Relaxed structures: Ba2ZnO3

A uniaxial stress strained Ba2ZnO3 along [100]. Positive strain is tensile. The atoms and the rest of the lattice relaxed, so that the only stress is the imposed one.

Ba2ZnO3 (Immm), relaxed in HSE06 (VASP):
{"group": "Immm", "cell": {"a": 3.724, "b": 4.269, "c": 13.242}, "sites": [["Ba", "4i", 0, 0, 0.3527], ["O", "2d", 0, 0.5, 0], ["O", "4i", 0, 0, 0.1491], ["Zn", "2a", 0, 0, 0]]}

Ba2ZnO3 (Immm), relaxed in PBEsol (VASP):
{"group": "Immm", "cell": {"a": 3.689, "b": 4.255, "c": 13.102}, "sites": [["Ba", "4i", 0, 0, 0.3527], ["O", "2d", 0, 0.5, 0], ["O", "4i", 0, 0, 0.1496], ["Zn", "2a", 0, 0, 0]]}

Ba2ZnO3 (Immm), relaxed in r2SCAN (VASP):
{"group": "Immm", "cell": {"a": 3.728, "b": 4.279, "c": 13.228}, "sites": [["Ba", "4i", 0, 0, 0.3529], ["O", "2d", 0, 0.5, 0], ["O", "4i", 0, 0, 0.1484], ["Zn", "2a", 0, 0, 0]]}

Ba2ZnO3 (Immm), relaxed in PBEsol+D3(BJ) (SIESTA):
{"group": "Immm", "cell": {"a": 3.657, "b": 4.193, "c": 13.147}, "sites": [["Ba", "4i", 0, 0, 0.3521], ["O", "2d", 0, 0.5, 0], ["O", "4i", 0, 0, 0.1501], ["Zn", "2a", 0, 0, 0]]}

Ba2ZnO3 (Immm), -1% uniaxial strain along [100], relaxed in HSE06 (VASP):
{"group": "Immm", "cell": {"a": 3.686, "b": 4.283, "c": 13.261}, "sites": [["Ba", "4i", 0, 0, 0.3527], ["O", "2d", 0, 0.5, 0], ["O", "4i", 0, 0, 0.1485], ["Zn", "2a", 0, 0, 0]]}

Ba2ZnO3 (Immm), -1% uniaxial strain along [100], relaxed in PBEsol (VASP):
{"group": "Immm", "cell": {"a": 3.652, "b": 4.27, "c": 13.121}, "sites": [["Ba", "4i", 0, 0, 0.3526], ["O", "2d", 0, 0.5, 0], ["O", "4i", 0, 0, 0.1491], ["Zn", "2a", 0, 0, 0]]}

Ba2ZnO3 (Immm), -1% uniaxial strain along [100], relaxed in r2SCAN (VASP):
{"group": "Immm", "cell": {"a": 3.69, "b": 4.294, "c": 13.247}, "sites": [["Ba", "4i", 0, 0, 0.3528], ["O", "2d", 0, 0.5, 0], ["O", "4i", 0, 0, 0.1479], ["Zn", "2a", 0, 0, 0]]}

Ba2ZnO3 (Immm), -1% uniaxial strain along [100], relaxed in PBEsol+D3(BJ) (SIESTA):
{"group": "Immm", "cell": {"a": 3.62, "b": 4.208, "c": 13.165}, "sites": [["Ba", "4i", 0, 0, 0.352], ["O", "2d", 0, 0.5, 0], ["O", "4i", 0, 0, 0.1496], ["Zn", "2a", 0, 0, 0]]}

Ba2ZnO3 (Immm), +1% uniaxial strain along [100], relaxed in HSE06 (VASP):
{"group": "Immm", "cell": {"a": 3.761, "b": 4.256, "c": 13.221}, "sites": [["Ba", "4i", 0, 0, 0.3527], ["O", "2d", 0, 0.5, 0], ["O", "4i", 0, 0, 0.1496], ["Zn", "2a", 0, 0, 0]]}

Ba2ZnO3 (Immm), +1% uniaxial strain along [100], relaxed in PBEsol (VASP):
{"group": "Immm", "cell": {"a": 3.726, "b": 4.24, "c": 13.082}, "sites": [["Ba", "4i", 0, 0, 0.3528], ["O", "2d", 0, 0.5, 0], ["O", "4i", 0, 0, 0.1502], ["Zn", "2a", 0, 0, 0]]}

Ba2ZnO3 (Immm), +1% uniaxial strain along [100], relaxed in r2SCAN (VASP):
{"group": "Immm", "cell": {"a": 3.765, "b": 4.265, "c": 13.207}, "sites": [["Ba", "4i", 0, 0, 0.3529], ["O", "2d", 0, 0.5, 0], ["O", "4i", 0, 0, 0.149], ["Zn", "2a", 0, 0, 0]]}

Ba2ZnO3 (Immm), +1% uniaxial strain along [100], relaxed in PBEsol+D3(BJ) (SIESTA):
{"group": "Immm", "cell": {"a": 3.693, "b": 4.179, "c": 13.13}, "sites": [["Ba", "4i", 0, 0, 0.3522], ["O", "2d", 0, 0.5, 0], ["O", "4i", 0, 0, 0.1506], ["Zn", "2a", 0, 0, 0]]}

Ba2ZnO3 (Immm), +2% uniaxial strain along [100], relaxed in HSE06 (VASP) (doubtful: two programs disagree under PBEsol):
{"group": "Immm", "cell": {"a": 3.798, "b": 4.24, "c": 13.197}, "sites": [["Ba", "4i", 0, 0, 0.3527], ["O", "2d", 0, 0.5, 0], ["O", "4i", 0, 0, 0.1502], ["Zn", "2a", 0, 0, 0]]}

Ba2ZnO3 (Immm), +2% uniaxial strain along [100], relaxed in PBEsol (VASP) (doubtful: two programs disagree under PBEsol):
{"group": "Immm", "cell": {"a": 3.763, "b": 4.225, "c": 13.061}, "sites": [["Ba", "4i", 0, 0, 0.3528], ["O", "2d", 0, 0.5, 0], ["O", "4i", 0, 0, 0.1507], ["Zn", "2a", 0, 0, 0]]}

Ba2ZnO3 (Immm), +2% uniaxial strain along [100], relaxed in r2SCAN (VASP) (doubtful: two programs disagree under PBEsol):
{"group": "Immm", "cell": {"a": 3.802, "b": 4.25, "c": 13.186}, "sites": [["Ba", "4i", 0, 0, 0.3529], ["O", "2d", 0, 0.5, 0], ["O", "4i", 0, 0, 0.1495], ["Zn", "2a", 0, 0, 0]]}

Ba2ZnO3 (Immm), +2% uniaxial strain along [100], relaxed in PBEsol+D3(BJ) (SIESTA):
{"group": "Immm", "cell": {"a": 3.73, "b": 4.163, "c": 13.114}, "sites": [["Ba", "4i", 0, 0, 0.3523], ["O", "2d", 0, 0.5, 0], ["O", "4i", 0, 0, 0.1511], ["Zn", "2a", 0, 0, 0]]}

Ba2ZnO3 (Immm), +2% uniaxial strain along [100], other dimensions held, relaxed in HSE06 (VASP):
{"group": "Immm", "cell": {"a": 3.798, "b": 4.269, "c": 13.24}, "sites": [["Ba", "4i", 0, 0, 0.3529], ["O", "2d", 0, 0.5, 0], ["O", "4i", 0, 0, 0.1497], ["Zn", "2a", 0, 0, 0]]}

Ba2ZnO3 (Immm), +2% uniaxial strain along [100], other dimensions held, relaxed in PBEsol (VASP):
{"group": "Immm", "cell": {"a": 3.763, "b": 4.255, "c": 13.101}, "sites": [["Ba", "4i", 0, 0, 0.353], ["O", "2d", 0, 0.5, 0], ["O", "4i", 0, 0, 0.1502], ["Zn", "2a", 0, 0, 0]]}

Ba2ZnO3 (Immm), +2% uniaxial strain along [100], other dimensions held, relaxed in r2SCAN (VASP):
{"group": "Immm", "cell": {"a": 3.802, "b": 4.279, "c": 13.228}, "sites": [["Ba", "4i", 0, 0, 0.3531], ["O", "2d", 0, 0.5, 0], ["O", "4i", 0, 0, 0.149], ["Zn", "2a", 0, 0, 0]]}

Ba2ZnO3 (Immm), +2% uniaxial strain along [100], other dimensions held, relaxed in PBEsol+D3(BJ) (SIESTA):
{"group": "Immm", "cell": {"a": 3.73, "b": 4.193, "c": 13.148}, "sites": [["Ba", "4i", 0, 0, 0.3524], ["O", "2d", 0, 0.5, 0], ["O", "4i", 0, 0, 0.1506], ["Zn", "2a", 0, 0, 0]]}
